Relaxed structures: WMoS3Se

The amount of Sc in a sheet of WMoS3Se was varied, by putting it in place of one Mo atom in cells of 36 and 24 atoms. In each cell the atoms and the in-plane lattice relaxed.

A sheet of WMoS3Se, relaxed in r2SCAN (VASP):
6
Lattice="5.5675 0 0 0 3.2185 0 0 0 16.2979" pbc="T T F"
Se 0.929 1.609 6.518
S 3.714 0 6.684
W 5.545 0 8.226
Mo 2.804 1.609 8.224
S 0.925 1.609 9.747
S 3.713 0 9.781

Sc substituting for Mo in a sheet of WMoS3Se, 16.7% Sc, relaxed in r2SCAN (VASP):
36
Lattice="11.2848 0 0 -5.6424 9.7847 0 0 0 16.2979" pbc="T T F"
Se 0.817 1.631 6.528
Se 6.526 1.631 6.542
Se 0.966 4.848 6.541
Se 6.611 4.945 6.516
Se 0.969 8.101 6.516
Se -4.676 8.198 6.541
S 9.348 0.001 6.678
S 9.348 3.26 6.678
S 3.825 3.375 6.712
S -1.843 6.476 6.682
S 3.799 6.57 6.682
S -1.818 9.671 6.712
W 11.17 0 8.223
Mo 8.434 1.631 8.214
W -0.114 3.262 8.223
W 5.66 3.346 8.23
Mo -2.798 4.892 8.215
Mo 2.893 4.97 8.23
W 0.002 6.48 8.218
W 5.645 6.566 8.218
Mo -2.749 8.077 8.23
Mo 2.845 8.154 8.215
W 0.018 9.7 8.23
Sc 2.831 1.631 8.279
S 0.778 1.631 9.734
S 6.535 1.631 9.716
S 0.955 4.852 9.72
S 6.615 4.955 9.736
S 0.973 8.091 9.736
S -4.688 8.195 9.72
S 9.338 0.003 9.77
S 9.338 3.259 9.77
S 3.846 3.399 9.784
S -1.842 6.464 9.774
S 3.801 6.582 9.774
S -1.796 9.648 9.784

Sc substituting for Mo in a sheet of WMoS3Se, 16.7% Sc, relaxed in PBEsol (VASP):
36
Lattice="11.1346 0 0 -5.5673 9.6581 0 0 0 16.2979" pbc="T T F"
Se 0.818 1.61 6.519
Se 6.445 1.61 6.53
Se 0.956 4.788 6.529
Se 6.524 4.876 6.506
Se 0.957 8.001 6.506
Se -4.612 8.089 6.529
S 9.226 0.001 6.672
S 9.226 3.218 6.672
S 3.765 3.326 6.708
S -1.824 6.396 6.676
S 3.743 6.482 6.676
S -1.802 9.552 6.708
Mo 8.323 1.61 8.214
W -0.103 3.223 8.225
W 5.586 3.294 8.231
Mo -2.763 4.829 8.214
Mo 2.846 4.902 8.23
W 0.004 6.399 8.22
W 5.571 6.479 8.22
Mo -2.721 7.975 8.23
Mo 2.804 8.049 8.214
W 0.019 9.583 8.231
W 5.465 9.654 8.225
Sc 2.791 1.61 8.281
S 0.774 1.61 9.743
S 6.456 1.61 9.728
S 0.944 4.793 9.733
S 6.529 4.887 9.745
S 0.962 7.99 9.745
S -4.623 8.084 9.733
S 9.213 0.002 9.773
S 9.213 3.217 9.773
S 3.789 3.353 9.786
S -1.823 6.381 9.778
S 3.744 6.496 9.778
S -1.778 9.525 9.786

Sc substituting for Mo in a sheet of WMoS3Se, 25% Sc, spin-polarized, relaxed in r2SCAN (VASP):
24
Lattice="-5.6756 6.5663 0 -5.6756 -6.5663 0 0 0 16.2979" pbc="T T F"
Se -4.845 -4.925 6.524
Se -4.688 -1.712 6.54
Se -4.688 4.996 6.54
Se -4.78 1.642 6.551
S -7.61 -3.317 6.667
S -7.484 -0.108 6.708
S -1.934 0.034 6.667
S -7.484 3.391 6.708
W -5.792 -3.296 8.219
Mo -8.44 -1.701 8.224
Mo -2.765 -1.582 8.224
W -5.64 -0.092 8.23
W -0.116 0.013 8.219
Mo -2.857 1.642 8.216
W -5.64 3.375 8.23
Sc -8.481 1.642 8.27
S -4.874 -4.925 9.728
S -4.69 -1.723 9.712
S -4.774 1.642 9.707
S -4.69 5.006 9.712
S -7.613 -3.325 9.783
S -7.467 -0.127 9.777
S -1.938 0.042 9.783
S -7.467 3.41 9.777

Sc substituting for Mo in a sheet of WMoS3Se, 25% Sc, spin-polarized, relaxed in PBEsol (VASP):
24
Lattice="-5.6006 6.4802 0 -5.6006 -6.4802 0 0 0 16.2979" pbc="T T F"
Se -4.77 -4.86 6.515
Se -4.622 -1.686 6.525
Se -4.716 1.62 6.543
Se -4.622 4.926 6.525
S -7.51 -3.272 6.665
S -7.391 -0.103 6.705
S -1.909 0.032 6.665
S -7.391 3.343 6.705
W -5.701 -3.25 8.219
Mo -8.342 -1.676 8.224
Mo -2.742 -1.564 8.224
W -5.564 -0.094 8.232
W -0.1 0.01 8.219
Mo -2.822 1.62 8.215
W -5.564 3.334 8.232
Sc -8.374 1.62 8.272
S -4.804 -4.86 9.735
S -4.624 -1.697 9.727
S -4.71 1.62 9.714
S -4.624 4.937 9.727
S -7.514 -3.281 9.783
S -7.374 -0.125 9.778
S -1.913 0.041 9.783
S -7.374 3.365 9.778
